Relaxed structures: MgPbSnSe3

One point defect at a time was put into MgPbSnSe3: Pb-on-Se antisite (next to 3 Mg and 3 Sn); Se vacancy (next to 3 Pb and 3 Sn); Mg-on-Sn antisite. The perfect cell has 54 atoms. Its lattice was held, and the atoms relaxed.

MgPbSnSe3 (P3m1), relaxed in r2SCAN+rVV10:
{"group": "P3m1", "cell": {"a": 4.142, "c": 10.293}, "sites": [["Mg", "1a", 0, 0, 0.6652], ["Pb", "1b", "1/3", "2/3", 0.9924], ["Se", "1a", 0, 0, 0.1729], ["Se", "1b", "1/3", "2/3", 0.5208], ["Se", "1c", "2/3", "1/3", 0.8044], ["Sn", "1c", "2/3", "1/3", 0.3444]]}

A neutral Pb-on-Se antisite (next to 3 Mg and 3 Sn) in MgPbSnSe3 (P3m1), 54-atom cell, spin-polarized, relaxed in r2SCAN:
{"group": "R3m", "cell": {"a": 12.49, "c": 31.026}, "sites": [["Mg", "9b", 0.0918, 0.5459, 0.8909], ["Mg", "9b", 0.1106, 0.2212, 0.5551], ["Mg", "9b", 0.1107, 0.2215, 0.8885], ["Pb", "3a", 0, 0, 0.1765], ["Pb", "3a", 0, 0, 0.3294], ["Pb", "3a", 0, 0, 0.6687], ["Pb", "3a", 0, 0, 0.9977], ["Pb", "18c", 0.0023, 0.3356, 0.6645], ["Se", "3a", 0, 0, 0.5047], ["Se", "3a", 0, 0, 0.8401], ["Se", "9b", 0.1089, 0.5545, 0.3905], ["Se", "9b", 0.1106, 0.2213, 0.391], ["Se", "9b", 0.1107, 0.5553, 0.7228], ["Se", "9b", 0.2166, 0.1083, 0.6005], ["Se", "9b", 0.2217, 0.4433, 0.6009], ["Se", "9b", 0.2221, 0.111, 0.2676], ["Se", "18c", 0.0001, 0.3298, 0.8392], ["Sn", "9b", 0.2191, 0.1096, 0.1173], ["Sn", "9b", 0.2212, 0.1106, 0.4466], ["Sn", "9b", 0.2221, 0.4441, 0.4487]]}

A neutral Pb-on-Se antisite (next to 3 Mg and 3 Sn) in MgPbSnSe3 (P3m1), 54-atom cell, spin-polarized, relaxed in PBEsol:
{"group": "R3m", "cell": {"a": 12.399, "c": 30.602}, "sites": [["Mg", "9b", 0.0893, 0.5447, 0.8908], ["Mg", "9b", 0.1109, 0.2218, 0.5543], ["Mg", "9b", 0.111, 0.2221, 0.8881], ["Pb", "3a", 0, 0, 0.1789], ["Pb", "3a", 0, 0, 0.3301], ["Pb", "3a", 0, 0, 0.6693], ["Pb", "3a", 0, 0, 0.9968], ["Pb", "18c", 0.0003, 0.3317, 0.9975], ["Se", "3a", 0, 0, 0.5051], ["Se", "3a", 0, 0, 0.8397], ["Se", "9b", 0.1066, 0.5533, 0.3916], ["Se", "9b", 0.111, 0.2219, 0.3907], ["Se", "9b", 0.111, 0.2221, 0.0566], ["Se", "9b", 0.2143, 0.1072, 0.6019], ["Se", "9b", 0.2219, 0.4437, 0.6008], ["Se", "9b", 0.222, 0.111, 0.2678], ["Se", "18c", 0.0024, 0.3355, 0.5057], ["Sn", "9b", 0.2167, 0.1083, 0.1163], ["Sn", "9b", 0.2221, 0.4443, 0.4481], ["Sn", "9b", 0.2222, 0.4444, 0.1134]]}

A neutral Pb-on-Se antisite (next to 3 Mg and 3 Sn) in MgPbSnSe3 (P3m1), 54-atom cell, spin-polarized, relaxed in r2SCAN+rVV10:
{"group": "R3m", "cell": {"a": 12.427, "c": 30.879}, "sites": [["Mg", "9b", 0.0912, 0.5456, 0.8904], ["Mg", "9b", 0.1103, 0.2206, 0.5552], ["Mg", "9b", 0.1104, 0.2208, 0.8886], ["Pb", "3a", 0, 0, 0.1776], ["Pb", "3a", 0, 0, 0.329], ["Pb", "3a", 0, 0, 0.6686], ["Pb", "3a", 0, 0, 0.9982], ["Pb", "18c", 0.0001, 0.3307, 0.9979], ["Se", "3a", 0, 0, 0.5043], ["Se", "3a", 0, 0, 0.8401], ["Se", "9b", 0.1063, 0.5531, 0.3909], ["Se", "9b", 0.1101, 0.555, 0.7225], ["Se", "9b", 0.1104, 0.2209, 0.391], ["Se", "9b", 0.2155, 0.1078, 0.6004], ["Se", "9b", 0.2215, 0.4429, 0.6008], ["Se", "9b", 0.2215, 0.1108, 0.2673], ["Se", "18c", 0.0047, 0.338, 0.5056], ["Sn", "9b", 0.2201, 0.11, 0.1188], ["Sn", "9b", 0.2211, 0.1106, 0.446], ["Sn", "9b", 0.2222, 0.4444, 0.4484]]}

A neutral Se vacancy (next to 3 Pb and 3 Sn) in MgPbSnSe3 (P3m1), 54-atom cell, relaxed in r2SCAN:
{"group": "R3m", "cell": {"a": 12.49, "c": 31.026}, "sites": [["Mg", "3a", 0, 0, 0.3332], ["Mg", "3a", 0, 0, 0.6697], ["Mg", "3a", 0, 0, 0.9974], ["Mg", "18c", 0.0008, 0.3322, 0.6659], ["Pb", "9b", 0.1909, 0.0955, 0.1103], ["Pb", "9b", 0.2194, 0.1097, 0.7742], ["Pb", "9b", 0.2222, 0.1111, 0.4415], ["Se", "3a", 0, 0, 0.5013], ["Se", "3a", 0, 0, 0.8349], ["Se", "9b", 0.1083, 0.2166, 0.7104], ["Se", "9b", 0.1095, 0.2191, 0.0467], ["Se", "9b", 0.1108, 0.2216, 0.3804], ["Se", "9b", 0.2132, 0.4265, 0.2821], ["Se", "9b", 0.2201, 0.4401, 0.9538], ["Se", "9b", 0.2219, 0.4438, 0.6184], ["Se", "18c", 0.0012, 0.3317, 0.1699], ["Sn", "9b", 0.1057, 0.5529, 0.2226], ["Sn", "9b", 0.1089, 0.5545, 0.5593], ["Sn", "9b", 0.1107, 0.5553, 0.8936]]}

A neutral Se vacancy (next to 3 Pb and 3 Sn) in MgPbSnSe3 (P3m1), 54-atom cell, relaxed in PBEsol:
{"group": "R3m", "cell": {"a": 12.399, "c": 30.602}, "sites": [["Mg", "3a", 0, 0, 0.3328], ["Mg", "3a", 0, 0, 0.668], ["Mg", "3a", 0, 0, 0.9984], ["Mg", "18c", 0.0007, 0.3351, 0.333], ["Pb", "9b", 0.196, 0.098, 0.1113], ["Pb", "9b", 0.22, 0.11, 0.7746], ["Pb", "9b", 0.222, 0.444, 0.1083], ["Se", "3a", 0, 0, 0.5019], ["Se", "3a", 0, 0, 0.8354], ["Se", "9b", 0.1093, 0.2186, 0.7117], ["Se", "9b", 0.1102, 0.2205, 0.0466], ["Se", "9b", 0.1111, 0.5555, 0.0467], ["Se", "9b", 0.2164, 0.4328, 0.282], ["Se", "9b", 0.2206, 0.4412, 0.9529], ["Se", "9b", 0.2217, 0.4435, 0.618], ["Se", "18c", 0.0006, 0.3301, 0.1692], ["Sn", "9b", 0.1082, 0.5541, 0.2238], ["Sn", "9b", 0.1094, 0.5547, 0.5591], ["Sn", "9b", 0.1097, 0.2194, 0.2255]]}

A neutral Se vacancy (next to 3 Pb and 3 Sn) in MgPbSnSe3 (P3m1), 54-atom cell, relaxed in r2SCAN+rVV10:
{"group": "R3m", "cell": {"a": 12.427, "c": 30.879}, "sites": [["Mg", "3a", 0, 0, 0.3331], ["Mg", "3a", 0, 0, 0.6688], ["Mg", "3a", 0, 0, 0.9978], ["Mg", "18c", 0.0008, 0.3351, 0.3328], ["Pb", "9b", 0.1925, 0.0962, 0.1109], ["Pb", "9b", 0.2196, 0.1098, 0.7743], ["Pb", "9b", 0.2221, 0.4441, 0.1082], ["Se", "3a", 0, 0, 0.5014], ["Se", "3a", 0, 0, 0.8351], ["Se", "9b", 0.1086, 0.2171, 0.7107], ["Se", "9b", 0.1097, 0.2195, 0.0466], ["Se", "9b", 0.1109, 0.2218, 0.3802], ["Se", "9b", 0.2141, 0.4281, 0.2819], ["Se", "9b", 0.2203, 0.4407, 0.9535], ["Se", "9b", 0.2218, 0.4437, 0.6182], ["Se", "18c", 0.001, 0.3312, 0.1697], ["Sn", "9b", 0.1067, 0.5534, 0.2231], ["Sn", "9b", 0.1093, 0.5546, 0.5593], ["Sn", "9b", 0.1102, 0.2204, 0.2263]]}

A neutral Mg-on-Sn antisite in MgPbSnSe3 (P3m1), 54-atom cell, relaxed in r2SCAN:
{"group": "R3m", "cell": {"a": 12.49, "c": 31.026}, "sites": [["Mg", "3a", 0, 0, 0.3385], ["Mg", "9b", 0.221, 0.1105, 0.4435], ["Mg", "9b", 0.2218, 0.4436, 0.4439], ["Mg", "9b", 0.222, 0.4439, 0.7772], ["Pb", "9b", 0.111, 0.222, 0.553], ["Pb", "9b", 0.111, 0.5555, 0.8867], ["Pb", "9b", 0.1111, 0.2222, 0.887], ["Se", "3a", 0, 0, 0.1566], ["Se", "3a", 0, 0, 0.4895], ["Se", "3a", 0, 0, 0.8275], ["Se", "9b", 0.1058, 0.2116, 0.3921], ["Se", "9b", 0.1089, 0.2177, 0.7305], ["Se", "9b", 0.111, 0.2219, 0.062], ["Se", "9b", 0.2094, 0.1047, 0.284], ["Se", "9b", 0.2215, 0.4431, 0.2794], ["Se", "9b", 0.2218, 0.1109, 0.9455], ["Se", "18c", 0, 0.332, 0.4896], ["Sn", "3a", 0, 0, 0.004], ["Sn", "3a", 0, 0, 0.6723], ["Sn", "18c", 0.0037, 0.337, 0.0033]]}

A neutral Mg-on-Sn antisite in MgPbSnSe3 (P3m1), 54-atom cell, relaxed in PBEsol:
{"group": "R3m", "cell": {"a": 12.399, "c": 30.602}, "sites": [["Mg", "3a", 0, 0, 0.3382], ["Mg", "9b", 0.2212, 0.1106, 0.4434], ["Mg", "9b", 0.2213, 0.4427, 0.4435], ["Mg", "9b", 0.222, 0.4439, 0.7771], ["Pb", "9b", 0.1103, 0.5551, 0.5536], ["Pb", "9b", 0.1108, 0.2216, 0.2202], ["Pb", "9b", 0.1111, 0.2221, 0.553], ["Se", "3a", 0, 0, 0.1572], ["Se", "3a", 0, 0, 0.4904], ["Se", "3a", 0, 0, 0.8261], ["Se", "9b", 0.1058, 0.2116, 0.3926], ["Se", "9b", 0.1101, 0.2202, 0.7296], ["Se", "9b", 0.1111, 0.2221, 0.0622], ["Se", "9b", 0.2103, 0.1051, 0.283], ["Se", "9b", 0.2221, 0.4442, 0.2798], ["Se", "9b", 0.2222, 0.4444, 0.613], ["Se", "18c", 0.0004, 0.3343, 0.1568], ["Sn", "3a", 0, 0, 0.0038], ["Sn", "3a", 0, 0, 0.6706], ["Sn", "18c", 0.0022, 0.3354, 0.0033]]}

A neutral Mg-on-Sn antisite in MgPbSnSe3 (P3m1), 54-atom cell, relaxed in r2SCAN+rVV10:
{"group": "R3m", "cell": {"a": 12.427, "c": 30.879}, "sites": [["Mg", "3a", 0, 0, 0.0051], ["Mg", "9b", 0.221, 0.1105, 0.11], ["Mg", "9b", 0.2216, 0.4432, 0.1105], ["Mg", "9b", 0.222, 0.4439, 0.4438], ["Pb", "9b", 0.1104, 0.5552, 0.2203], ["Pb", "9b", 0.111, 0.2219, 0.8868], ["Pb", "9b", 0.111, 0.222, 0.2196], ["Se", "3a", 0, 0, 0.1565], ["Se", "3a", 0, 0, 0.4937], ["Se", "3a", 0, 0, 0.8235], ["Se", "9b", 0.1058, 0.2117, 0.059], ["Se", "9b", 0.1094, 0.2187, 0.3969], ["Se", "9b", 0.111, 0.222, 0.7288], ["Se", "9b", 0.2096, 0.1048, 0.9504], ["Se", "9b", 0.2218, 0.4436, 0.9462], ["Se", "9b", 0.222, 0.111, 0.6124], ["Se", "18c", 0.0002, 0.3323, 0.1564], ["Sn", "3a", 0, 0, 0.3382], ["Sn", "3a", 0, 0, 0.6705], ["Sn", "18c", 0.0028, 0.3361, 0.67]]}
